Relaxed structures: BaNbSbO6

In BaNbSbO6, every Ba atom was replaced by Ca or Sr. Each began in the structure of BaNbSbO6, and the atoms and the lattice relaxed within its symmetry.

BaNbSbO6 (Cm), relaxed in optB86b-vdW (VASP):
{"group": "Cm", "cell": {"a": 10.078, "b": 3.962, "c": 7.846, "beta": 114.21}, "sites": [["Ba", "2a", 0.4967, 0.5, 0.9959], ["Nb", "2a", 0.3247, 0.5, 0.3948], ["O", "2a", 0.0031, 0, 0.6677], ["O", "2a", 0.1964, 0.5, 0.5536], ["O", "2a", 0.1992, 0.5, 0.1513], ["O", "2a", 0.2932, 0, 0.4395], ["O", "2a", 0.3207, 0, 0.8489], ["O", "2a", 0.4963, 0.5, 0.3441], ["Sb", "2a", 0.1696, 0, 0.6043]]}

CaNbSbO6 (Cm), relaxed in PBEsol (our DFT code):
{"group": "Cm", "cell": {"a": 10.058, "b": 3.851, "c": 7.23, "beta": 117.57}, "sites": [["Ca", "2a", 0.4948, 0.5, 0.9912], ["Nb", "2a", 0.3199, 0.5, 0.3785], ["O", "2a", 0.0133, 0, 0.6889], ["O", "2a", 0.1682, 0.5, 0.1184], ["O", "2a", 0.2026, 0.5, 0.5631], ["O", "2a", 0.2909, 0, 0.4333], ["O", "2a", 0.3464, 0, 0.8824], ["O", "2a", 0.4888, 0.5, 0.3246], ["Sb", "2a", 0.1751, 0, 0.6196]]}

SrNbSbO6 (Cm), relaxed in PBEsol (our DFT code):
{"group": "Cm", "cell": {"a": 10.089, "b": 3.907, "c": 7.55, "beta": 116.83}, "sites": [["Nb", "2a", 0.3218, 0.5, 0.3889], ["O", "2a", 0.0111, 0, 0.6786], ["O", "2a", 0.1801, 0.5, 0.136], ["O", "2a", 0.2003, 0.5, 0.5586], ["O", "2a", 0.2904, 0, 0.436], ["O", "2a", 0.3363, 0, 0.8639], ["O", "2a", 0.4897, 0.5, 0.3339], ["Sb", "2a", 0.1726, 0, 0.6104], ["Sr", "2a", 0.4976, 0.5, 0.9939]]}

SrNbSbO6 (Cm), relaxed in optB86b-vdW (VASP):
{"group": "Cm", "cell": {"a": 10.106, "b": 3.919, "c": 7.545, "beta": 116.27}, "sites": [["Nb", "2a", 0.3221, 0.5, 0.3869], ["O", "2a", 0.0085, 0, 0.6775], ["O", "2a", 0.1823, 0.5, 0.1335], ["O", "2a", 0.1994, 0.5, 0.5576], ["O", "2a", 0.2912, 0, 0.4355], ["O", "2a", 0.3343, 0, 0.8677], ["O", "2a", 0.4914, 0.5, 0.3337], ["Sb", "2a", 0.1728, 0, 0.612], ["Sr", "2a", 0.498, 0.5, 0.9956]]}

SrNbSbO6 (Cm), held on the lattice of BaNbSbO6, relaxed in r2SCAN (our DFT code):
{"group": "Cm", "cell": {"a": 10.066, "b": 3.952, "c": 7.886, "beta": 114.21}, "sites": [["Nb", "2a", 0.323, 0.5, 0.392], ["O", "2a", 0.0105, 0, 0.6731], ["O", "2a", 0.1838, 0.5, 0.1582], ["O", "2a", 0.199, 0.5, 0.5585], ["O", "2a", 0.2944, 0, 0.4436], ["O", "2a", 0.3302, 0, 0.8442], ["O", "2a", 0.4934, 0.5, 0.3438], ["Sb", "2a", 0.1727, 0, 0.6062], ["Sr", "2a", 0.4929, 0.5, 0.9805]]}

SrNbSbO6 (Cm), held on the lattice of BaNbSbO6, relaxed in PBEsol (our DFT code):
{"group": "Cm", "cell": {"a": 10.1, "b": 3.954, "c": 7.857, "beta": 115.16}, "sites": [["Nb", "2a", 0.3221, 0.5, 0.3924], ["O", "2a", 0.0109, 0, 0.6745], ["O", "2a", 0.1807, 0.5, 0.1551], ["O", "2a", 0.2012, 0.5, 0.5587], ["O", "2a", 0.2935, 0, 0.4417], ["O", "2a", 0.3336, 0, 0.8481], ["O", "2a", 0.4909, 0.5, 0.3418], ["Sb", "2a", 0.1728, 0, 0.6066], ["Sr", "2a", 0.4944, 0.5, 0.9812]]}
